Relaxed structures: Ti4CrAlC2

The amount of Mg in Ti4CrAlC2 was varied, by putting it in place of one Ti atom (site 1 of 2) in cells of 32 and 8 atoms. In each cell the atoms and the lattice relaxed.

Ti4CrAlC2 (P-6m2), spin-polarized, relaxed in r2SCAN (our DFT code):
{"group": "P-6m2", "cell": {"a": 3.027, "c": 13.783}, "sites": [["Al", "1a", 0, 0, 0], ["C", "2h", "1/3", "2/3", 0.2496], ["Cr", "1f", "2/3", "1/3", 0.5], ["Ti", "2g", 0, 0, 0.3378], ["Ti", "2i", "2/3", "1/3", 0.1668]]}

Ti4CrAlC2 (P-6m2), spin-polarized, relaxed in LDA (GPAW):
{"group": "P-6m2", "cell": {"a": 2.967, "c": 13.31}, "sites": [["Al", "1a", 0, 0, 0], ["C", "2h", "1/3", "2/3", 0.2552], ["Cr", "1f", "2/3", "1/3", 0.5], ["Ti", "2g", 0, 0, 0.3478], ["Ti", "2i", "2/3", "1/3", 0.1703]]}

Ti4CrAlC2 (P-6m2), spin-polarized, relaxed in r2SCAN+rVV10 (VASP):
{"group": "P-6m2", "cell": {"a": 3.023, "c": 13.721}, "sites": [["Al", "1a", 0, 0, 0], ["C", "2h", "1/3", "2/3", 0.2501], ["Cr", "1f", "2/3", "1/3", 0.5], ["Ti", "2g", 0, 0, 0.3392], ["Ti", "2i", "2/3", "1/3", 0.1667]]}

Ti4CrAlC2 (P-6m2), spin-polarized, relaxed in HISS (our DFT code) (doubtful):
{"group": "P-6m2", "cell": {"a": 3.024, "c": 14.155}, "sites": [["Al", "1a", 0, 0, 0], ["C", "2h", "1/3", "2/3", 0.2411], ["Cr", "1f", "2/3", "1/3", 0.5], ["Ti", "2g", 0, 0, 0.3219], ["Ti", "2i", "2/3", "1/3", 0.1608]]}

Ti4CrAlC2 (P-6m2), spin-polarized, relaxed in HSE06 (our DFT code) (doubtful):
{"group": "P-6m2", "cell": {"a": 3.033, "c": 14.117}, "sites": [["Al", "1a", 0, 0, 0], ["C", "2h", "1/3", "2/3", 0.2424], ["Cr", "1f", "2/3", "1/3", 0.5], ["Ti", "2g", 0, 0, 0.324], ["Ti", "2i", "2/3", "1/3", 0.1619]]}

Mg substituting for Ti (site 1 of 2) in Ti4CrAlC2 (P-6m2), 6.25% Mg, spin-polarized, relaxed in r2SCAN (our DFT code):
{"group": "P3m1", "cell": {"a": 6.079, "c": 13.803}, "sites": [["Al", "1c", "2/3", "1/3", 0], ["Al", "3d", 0.1719, 0.3438, 0.0025], ["C", "1b", "1/3", "2/3", 0.2504], ["C", "1b", "1/3", "2/3", 0.7505], ["C", "3d", 0.3336, 0.1668, 0.2502], ["C", "3d", 0.3447, 0.1723, 0.7456], ["Cr", "1a", 0, 0, 0.5013], ["Cr", "3d", 0.0021, 0.501, 0.4993], ["Mg", "1a", 0, 0, 0.8395], ["Ti", "1a", 0, 0, 0.1679], ["Ti", "1c", "2/3", "1/3", 0.338], ["Ti", "1c", "2/3", "1/3", 0.6596], ["Ti", "3d", 0.1648, 0.3297, 0.6636], ["Ti", "3d", 0.1669, 0.3338, 0.3372], ["Ti", "3d", 0.5001, 0.0003, 0.1674], ["Ti", "3d", 0.5012, 0.0024, 0.8316]]}

Mg substituting for Ti (site 1 of 2) in Ti4CrAlC2 (P-6m2), 6.25% Mg, spin-polarized, relaxed in PBEsol (our DFT code):
{"group": "P3m1", "cell": {"a": 6.003, "c": 13.506}, "sites": [["Al", "1c", "2/3", "1/3", 0.9998], ["Al", "3d", 0.1717, 0.3435, 0.003], ["C", "1b", "1/3", "2/3", 0.2551], ["C", "1b", "1/3", "2/3", 0.745], ["C", "3d", 0.3336, 0.1668, 0.2553], ["C", "3d", 0.3446, 0.1723, 0.7407], ["Cr", "1a", 0, 0, 0.5015], ["Cr", "3d", 0.0071, 0.5036, 0.4995], ["Mg", "1a", 0, 0, 0.8365], ["Ti", "1a", 0, 0, 0.1715], ["Ti", "1c", "2/3", "1/3", 0.3463], ["Ti", "1c", "2/3", "1/3", 0.6506], ["Ti", "3d", 0.1651, 0.3302, 0.6553], ["Ti", "3d", 0.1669, 0.3338, 0.3454], ["Ti", "3d", 0.5003, 0.0006, 0.171], ["Ti", "3d", 0.5014, 0.0028, 0.8276]]}

Mg substituting for Ti (site 1 of 2) in Ti4CrAlC2 (P-6m2), 6.25% Mg, spin-polarized, relaxed in HISS (our DFT code) (doubtful):
{"group": "P3m1", "cell": {"a": 6.064, "c": 14.202}, "sites": [["Al", "1c", "2/3", "1/3", 0.9998], ["Al", "3d", 0.1719, 0.3437, 0.0026], ["C", "1b", "1/3", "2/3", 0.2421], ["C", "1b", "1/3", "2/3", 0.7587], ["C", "3d", 0.3336, 0.1668, 0.2417], ["C", "3d", 0.3448, 0.1724, 0.7544], ["Cr", "1a", 0, 0, 0.5021], ["Cr", "3d", 0.0018, 0.5009, 0.4986], ["Mg", "1a", 0, 0, 0.8461], ["Ti", "1a", 0, 0, 0.1623], ["Ti", "1c", "2/3", "1/3", 0.3224], ["Ti", "1c", "2/3", "1/3", 0.6734], ["Ti", "3d", 0.0002, 0.5001, 0.1618], ["Ti", "3d", 0.1638, 0.3277, 0.6789], ["Ti", "3d", 0.1668, 0.3336, 0.3224], ["Ti", "3d", 0.501, 0.002, 0.8373]]}

Mg substituting for Ti (site 1 of 2) in Ti4CrAlC2 (P-6m2), 6.25% Mg, spin-polarized, relaxed in HSE06 (our DFT code) (doubtful):
{"group": "P3m1", "cell": {"a": 6.08, "c": 14.161}, "sites": [["Al", "1c", "2/3", "1/3", 0.9998], ["Al", "3d", 0.1718, 0.3437, 0.0026], ["C", "1b", "1/3", "2/3", 0.2437], ["C", "1b", "1/3", "2/3", 0.7572], ["C", "3d", 0.3335, 0.1667, 0.2431], ["C", "3d", 0.3443, 0.1722, 0.7531], ["Cr", "1a", 0, 0, 0.5023], ["Cr", "3d", 0.0015, 0.5007, 0.4987], ["Mg", "1a", 0, 0, 0.8452], ["Ti", "1a", 0, 0, 0.1632], ["Ti", "1c", "2/3", "1/3", 0.3245], ["Ti", "1c", "2/3", "1/3", 0.6713], ["Ti", "3d", 0.0001, 0.5001, 0.1628], ["Ti", "3d", 0.1638, 0.3275, 0.6765], ["Ti", "3d", 0.1666, 0.3332, 0.3246], ["Ti", "3d", 0.5011, 0.0021, 0.8361]]}

Mg substituting for Ti (site 1 of 2) in Ti4CrAlC2 (P-6m2), 25% Mg, spin-polarized, relaxed in r2SCAN (our DFT code):
8
Lattice="3.0842 0 0 -1.5421 2.671 0 0 0 14.0337" pbc="T T T"
Al 0 1.781 0.117
Ti 0 0 2.398
C 1.542 0.89 3.525
Ti 0 1.781 4.699
Cr 0 0 6.989
Ti 0 1.781 9.365
C 1.542 0.89 10.3
Mg 0 0 11.725

Mg substituting for Ti (site 1 of 2) in Ti4CrAlC2 (P-6m2), 25% Mg, spin-polarized, relaxed in PBEsol (our DFT code):
8
Lattice="3.0381 0 0 -1.5191 2.6311 0 0 0 13.6388" pbc="T T T"
Al 0 1.754 0.132
Ti 0 0 2.399
C 1.519 0.877 3.521
Ti 0 1.754 4.731
Cr 0 0 6.8
Ti 0 1.754 8.926
C 1.519 0.877 9.916
Mg 0 0 11.31

Mg substituting for Ti (site 1 of 2) in Ti4CrAlC2 (P-6m2), 25% Mg, spin-polarized, relaxed in LDA (GPAW):
8
Lattice="3.0091 0 0 -1.5046 2.606 0 0 0 13.4129" pbc="T T T"
Al 0 1.737 0.128
Ti 0 0 2.366
C 1.505 0.869 3.483
Ti 0 1.737 4.697
Cr 0 0 6.692
Ti 0 1.737 8.738
C 1.505 0.869 9.74
Mg 0 0 11.101

Mg substituting for Ti (site 1 of 2) in Ti4CrAlC2 (P-6m2), 25% Mg, spin-polarized, relaxed in r2SCAN+rVV10 (VASP):
8
Lattice="3.0779 0 0 -1.5389 2.6655 0 0 0 13.9491" pbc="T T T"
Al 0 1.777 0.114
Ti 0 0 2.385
C 1.539 0.889 3.516
Ti 0 1.777 4.699
Cr 0 0 6.953
Ti 0 1.777 9.279
C 1.539 0.889 10.232
Mg 0 0 11.644

Mg substituting for Ti (site 1 of 2) in Ti4CrAlC2 (P-6m2), 25% Mg, spin-polarized, relaxed in HISS (our DFT code) (doubtful):
8
Lattice="3.0722 0 0 -1.5361 2.6606 0 0 0 14.4474" pbc="T T T"
Al 0 1.774 0.128
Ti 0 0 2.403
C 1.536 0.887 3.521
Ti 0 1.774 4.653
Cr 0 0 7.16
Ti 0 1.774 9.815
C 1.536 0.887 10.71
Mg 0 0 12.176
